Relaxed structures: VCr2Mn3

In VCr2Mn3, one Cr atom in 8 was replaced by Co, Mo or W. All runs used one cell of 24 atoms, in which the atoms and the lattice relaxed.

VCr2Mn3 (P4/mmm), relaxed in HSE06:
{"group": "P4/mmm", "cell": {"a": 2.798, "c": 8.416}, "sites": [["Cr", "2g", 0, 0, 0.3343], ["Mn", "1d", 0.5, 0.5, 0.5], ["Mn", "2h", 0.5, 0.5, 0.1702], ["V", "1a", 0, 0, 0]]}

VCr2Mn3 (P4/mmm), relaxed in HISS:
{"group": "P4/mmm", "cell": {"a": 2.793, "c": 8.396}, "sites": [["Cr", "2g", 0, 0, 0.3334], ["Mn", "1d", 0.5, 0.5, 0.5], ["Mn", "2h", 0.5, 0.5, 0.1712], ["V", "1a", 0, 0, 0]]}

Co substituting for Cr in VCr2Mn3 (P4/mmm), 1 in 8, spin-polarized, relaxed in r2SCAN (doubtful):
{"group": "I4mm", "cell": {"a": 6.024, "c": 18.064}, "sites": [["Co", "2a", 0, 0, 0.1669], ["Cr", "2a", 0, 0, 0.3332], ["Cr", "2a", 0, 0, 0.6665], ["Cr", "2a", 0, 0, 0.832], ["Cr", "4b", 0, 0.5, 0.1667], ["Cr", "4b", 0, 0.5, 0.3332], ["Mn", "8c", 0.2468, 0.2468, 0.0827], ["Mn", "8c", 0.2468, 0.2468, 0.2486], ["Mn", "8c", 0.2496, 0.2496, 0.4186], ["V", "2a", 0, 0, 0.0003], ["V", "2a", 0, 0, 0.5008], ["V", "4b", 0, 0.5, 0.0002]]}

Co substituting for Cr in VCr2Mn3 (P4/mmm), 1 in 8, spin-polarized, relaxed in PBEsol:
{"group": "I4mm", "cell": {"a": 5.61, "c": 16.74}, "sites": [["Co", "2a", 0, 0, 0.1687], ["Cr", "2a", 0, 0, 0.3269], ["Cr", "2a", 0, 0, 0.6657], ["Cr", "2a", 0, 0, 0.8339], ["Cr", "4b", 0, 0.5, 0.1663], ["Cr", "4b", 0, 0.5, 0.3316], ["Mn", "8c", 0.2441, 0.2441, 0.7518], ["Mn", "8c", 0.2462, 0.2462, 0.5849], ["Mn", "8c", 0.2496, 0.2496, 0.9157], ["V", "2a", 0, 0, 0.0037], ["V", "2a", 0, 0, 0.4972], ["V", "4b", 0, 0.5, 0.4991]]}

Mo substituting for Cr in VCr2Mn3 (P4/mmm), 1 in 8, relaxed in r2SCAN:
{"group": "I4mm", "cell": {"a": 5.658, "c": 17.002}, "sites": [["Cr", "2a", 0, 0, 0.3334], ["Cr", "2a", 0, 0, 0.6659], ["Cr", "2a", 0, 0, 0.8324], ["Cr", "4b", 0, 0.5, 0.1657], ["Cr", "4b", 0, 0.5, 0.3317], ["Mn", "8c", 0.2453, 0.2453, 0.7538], ["Mn", "8c", 0.2467, 0.2467, 0.5836], ["Mn", "8c", 0.2499, 0.2499, 0.9157], ["Mo", "2a", 0, 0, 0.1672], ["V", "2a", 0, 0, 0.4987], ["V", "2a", 0, 0, 0.9979], ["V", "4b", 0, 0.5, 0.4986]]}

Mo substituting for Cr in VCr2Mn3 (P4/mmm), 1 in 8, relaxed in PBEsol:
{"group": "I4mm", "cell": {"a": 5.629, "c": 16.918}, "sites": [["Cr", "2a", 0, 0, 0.3331], ["Cr", "2a", 0, 0, 0.6653], ["Cr", "2a", 0, 0, 0.8332], ["Cr", "4b", 0, 0.5, 0.1658], ["Cr", "4b", 0, 0.5, 0.332], ["Mn", "8c", 0.2434, 0.2434, 0.7539], ["Mn", "8c", 0.2465, 0.2465, 0.5832], ["Mn", "8c", 0.2496, 0.2496, 0.9157], ["Mo", "2a", 0, 0, 0.1678], ["V", "2a", 0, 0, 0.4982], ["V", "2a", 0, 0, 0.9984], ["V", "4b", 0, 0.5, 0.4986]]}

W substituting for Cr in VCr2Mn3 (P4/mmm), 1 in 8, relaxed in r2SCAN:
{"group": "I4mm", "cell": {"a": 5.662, "c": 17.006}, "sites": [["Cr", "2a", 0, 0, 0.3338], ["Cr", "2a", 0, 0, 0.6663], ["Cr", "2a", 0, 0, 0.833], ["Cr", "4b", 0, 0.5, 0.1662], ["Cr", "4b", 0, 0.5, 0.3322], ["Mn", "8c", 0.2452, 0.2452, 0.7532], ["Mn", "8c", 0.2466, 0.2466, 0.5833], ["Mn", "8c", 0.2499, 0.2499, 0.9154], ["V", "2a", 0, 0, 0.4989], ["V", "2a", 0, 0, 0.9982], ["V", "4b", 0, 0.5, 0.4987], ["W", "2a", 0, 0, 0.1675]]}

W substituting for Cr in VCr2Mn3 (P4/mmm), 1 in 8, relaxed in PBEsol:
{"group": "I4mm", "cell": {"a": 5.633, "c": 16.923}, "sites": [["Cr", "2a", 0, 0, 0.3336], ["Cr", "2a", 0, 0, 0.6657], ["Cr", "2a", 0, 0, 0.8336], ["Cr", "4b", 0, 0.5, 0.1662], ["Cr", "4b", 0, 0.5, 0.3325], ["Mn", "8c", 0.2434, 0.2434, 0.7535], ["Mn", "8c", 0.2464, 0.2464, 0.5829], ["Mn", "8c", 0.2496, 0.2496, 0.9155], ["V", "2a", 0, 0, 0.4984], ["V", "2a", 0, 0, 0.9985], ["V", "4b", 0, 0.5, 0.4987], ["W", "2a", 0, 0, 0.168]]}

W substituting for Cr in VCr2Mn3 (P4/mmm), 1 in 8, relaxed in HSE06:
{"group": "I4mm", "cell": {"a": 5.632, "c": 16.957}, "sites": [["Cr", "2a", 0, 0, 0.3341], ["Cr", "2a", 0, 0, 0.6666], ["Cr", "2a", 0, 0, 0.8332], ["Cr", "4b", 0, 0.5, 0.1655], ["Cr", "4b", 0, 0.5, 0.3316], ["Mn", "8c", 0.2463, 0.2463, 0.7536], ["Mn", "8c", 0.2465, 0.2465, 0.5836], ["Mn", "8c", 0.25, 0.25, 0.9155], ["V", "2a", 0, 0, 0.4992], ["V", "2a", 0, 0, 0.9981], ["V", "4b", 0, 0.5, 0.4984], ["W", "2a", 0, 0, 0.1671]]}

W substituting for Cr in VCr2Mn3 (P4/mmm), 1 in 8, relaxed in HISS:
{"group": "I4mm", "cell": {"a": 5.623, "c": 16.922}, "sites": [["Cr", "2a", 0, 0, 0.3352], ["Cr", "2a", 0, 0, 0.6675], ["Cr", "2a", 0, 0, 0.8352], ["Cr", "4b", 0, 0.5, 0.1672], ["Cr", "4b", 0, 0.5, 0.3336], ["Mn", "8c", 0.2455, 0.2455, 0.7513], ["Mn", "8c", 0.2462, 0.2462, 0.5834], ["Mn", "8c", 0.2499, 0.2499, 0.914], ["V", "2a", 0, 0, 0.4999], ["V", "2a", 0, 0, 0.9994], ["V", "4b", 0, 0.5, 0.4997], ["W", "2a", 0, 0, 0.1672]]}
